Relaxed structures: Ga4AlP5

Films of Ga4AlP5 with (100) faces were cut to different thicknesses. Each has the bulk's composition, and bare surfaces. Indices refer to the conventional cell of the ordered crystal (I-4). On the cubic axes of the simpler crystal in which Al and Ga aren't told apart, (100) is of the type {310}. The in-plane lattice was held at the bulk's, and all atoms relaxed.

The (100) surface of Ga4AlP5 (I-4), 4.4 Å film, relaxed in PBE (VASP):
10
Lattice="5.5047 0 0 0 8.704 0 0 0 16.4805" pbc="T T F"
P 0.558 1.064 6.59
Ga 4.377 2.83 6.847
Ga 0.713 6.577 7.201
P 2.481 1.57 7.625
Al 4.424 0 8.24
P 5.465 4.352 8.24
P 2.481 7.134 8.856
Ga 0.713 2.127 9.28
Ga 4.377 5.874 9.633
P 0.558 7.64 9.89

The (100) surface of Ga4AlP5 (I-4), 8.7 Å film, relaxed in PBE (VASP):
20
Lattice="5.5047 0 0 0 8.704 0 0 0 20.8325" pbc="T T F"
Ga 4.348 2.177 5.92
P 0.575 8.448 6.728
P 2.245 1.178 7.314
Ga 1.071 6.401 7.851
P 5.399 4.339 7.968
Al 4.168 0.018 8.353
Ga 1.28 2.64 8.983
P 2.9 6.921 9.23
Ga 4.215 5.053 9.925
P 5.451 0.988 10.106
P 2.699 3.364 10.727
Ga 1.462 8.003 10.907
P 0.148 6.135 11.602
Ga 4.032 1.712 11.849
Al 1.416 4.334 12.479
P 2.647 0.013 12.865
Ga 3.823 6.655 12.981
P 4.997 3.174 13.519
P 3.327 4.608 14.104
Ga 1.596 2.175 14.912

The (100) surface of Ga4AlP5 (I-4), 13.1 Å film, relaxed in PBE (VASP):
30
Lattice="5.5047 0 0 0 8.704 0 0 0 25.1845" pbc="T T F"
Ga 4.395 2.259 5.938
P 0.577 8.484 6.696
P 2.238 1.228 7.304
Ga 1.054 6.408 7.796
P 5.432 4.325 8.009
Al 4.14 0.036 8.299
Ga 1.319 2.634 9.063
P 2.883 6.917 9.165
Ga 4.207 5.094 9.919
P 5.435 0.947 10.058
P 2.745 3.454 10.823
Ga 1.366 7.873 10.83
P 0.021 6.063 11.669
Ga 4.1 1.768 11.81
P 2.722 0 12.592
Al 1.404 4.352 12.592
Ga 4.1 6.936 13.375
P 0.021 2.641 13.516
Ga 1.366 0.831 14.354
P 2.745 5.25 14.361
P 5.435 7.757 15.126
Ga 4.207 3.61 15.265
P 2.883 1.787 16.019
Ga 1.319 6.07 16.122
Al 4.14 8.668 16.885
P 5.432 4.379 17.176
Ga 1.054 2.296 17.389
P 2.238 7.476 17.88
P 0.577 0.22 18.488
Ga 4.395 6.445 19.246

The (100) surface of Ga4AlP5 (I-4), 17.4 Å film, relaxed in PBE (VASP):
40
Lattice="5.5047 0 0 0 8.704 0 0 0 29.5365" pbc="T T F"
Ga 4.392 2.265 5.94
P 0.584 8.479 6.682
P 2.243 1.223 7.293
Ga 1.055 6.409 7.793
P 5.424 4.335 8.021
Al 4.149 0.03 8.288
Ga 1.319 2.635 9.046
P 2.883 6.919 9.163
Ga 4.2 5.105 9.939
P 5.449 0.94 10.044
P 2.739 3.444 10.81
Ga 1.384 7.874 10.841
P 0.015 6.09 11.69
Ga 4.094 1.748 11.779
Al 1.385 4.357 12.561
P 2.739 8.695 12.612
P 0.002 2.635 13.472
Ga 4.135 6.948 13.453
Ga 1.36 0.869 14.334
P 2.742 5.216 14.322
Ga 4.113 3.483 15.202
P 5.494 7.84 15.214
P 2.755 1.717 16.064
Ga 1.382 6.108 16.084
P 5.491 4.361 16.924
Al 4.137 8.699 16.976
Ga 1.342 2.604 17.757
P 2.768 6.966 17.847
P 5.491 0.908 18.727
Ga 4.137 5.182 18.696
P 2.697 3.412 19.493
Ga 1.448 7.951 19.598
P 0.131 6.137 20.374
Ga 4.072 1.717 20.491
Al 1.397 4.322 21.248
P 2.672 0.017 21.515
Ga 3.807 6.647 21.743
P 4.995 3.129 22.243
P 3.336 4.577 22.855
Ga 1.64 2.087 23.597
